Relaxed structures: AlB2P3

Films of AlB2P3 with (110) faces were cut to different thicknesses. Each has the bulk's composition, and bare surfaces. Indices refer to the conventional cell of the ordered crystal (Cmc21). The in-plane lattice was held at the bulk's, and all atoms relaxed.

The (110) surface of AlB2P3 (Cmc21), 5.2 Å film, relaxed in PBE:
12
Lattice="5.6169 0 0 0 5.9601 0 0 0 16.5198" pbc="T T F"
P 3.211 2.008 6.495
P 0.93 4.288 6.584
Al 5.504 2.241 6.844
B 2.73 3.825 6.964
P 3.699 5.115 7.993
B 2.884 0.964 8.248
B 0.076 4.988 8.271
P 0.89 0.837 8.527
B 5.538 2.126 9.556
Al 2.696 3.71 9.676
P 3.738 1.663 9.936
P 0.402 3.944 10.024

The (110) surface of AlB2P3 (Cmc21), 10.3 Å film, relaxed in PBE:
24
Lattice="5.6169 0 0 0 5.9601 0 0 0 21.6782" pbc="T T F"
P 0.898 4.269 6.527
P 3.232 2.027 6.62
Al 5.532 2.208 6.824
B 2.68 3.837 7.014
P 3.659 5.123 8.014
B 0.036 4.966 8.202
B 2.834 0.946 8.307
P 0.822 0.812 8.479
P 0.514 3.807 9.769
Al 2.836 3.948 9.926
P 3.616 1.729 9.977
B 0.02 1.881 9.974
B 2.829 1.087 11.704
P 0.808 1.238 11.701
Al 0.027 4.979 11.752
P 3.323 5.12 11.909
P 3.631 2.156 13.2
B 0.025 2.022 13.371
B 2.845 3.961 13.476
P 0.85 3.804 13.664
B 5.488 5.09 14.664
Al 2.723 0.759 14.854
P 0.424 0.941 15.058
P 3.706 4.659 15.152

The (110) surface of AlB2P3 (Cmc21), 15.5 Å film, relaxed in PBE:
36
Lattice="5.6169 0 0 0 5.9601 0 0 0 26.8366" pbc="T T F"
P 0.899 4.27 6.513
P 3.233 2.027 6.621
Al 5.533 2.21 6.815
B 2.675 3.835 7.014
P 3.652 5.115 8.033
B 0.037 4.962 8.191
B 2.831 0.944 8.308
P 0.819 0.81 8.466
P 0.514 3.808 9.756
P 3.61 1.724 9.979
B 0.015 1.881 9.959
Al 2.838 3.947 9.961
B 2.817 1.084 11.707
P 0.798 1.223 11.671
Al 0.019 4.958 11.739
P 3.314 5.123 11.959
P 3.605 2.139 13.201
B 0.004 1.999 13.332
B 2.812 3.944 13.505
P 0.797 3.804 13.635
P 0.506 0.82 14.877
Al 2.828 0.986 15.098
B 0.008 4.859 15.13
P 3.606 4.72 15.166
Al 0.029 1.996 16.876
B 2.823 4.063 16.877
P 0.801 4.22 16.857
P 3.323 2.136 17.081
P 3.627 5.133 18.37
B 0.023 4.999 18.529
B 2.845 0.982 18.646
P 0.844 0.828 18.804
B 5.483 2.108 19.823
Al 2.725 3.733 20.022
P 0.425 3.917 20.216
P 3.707 1.674 20.324
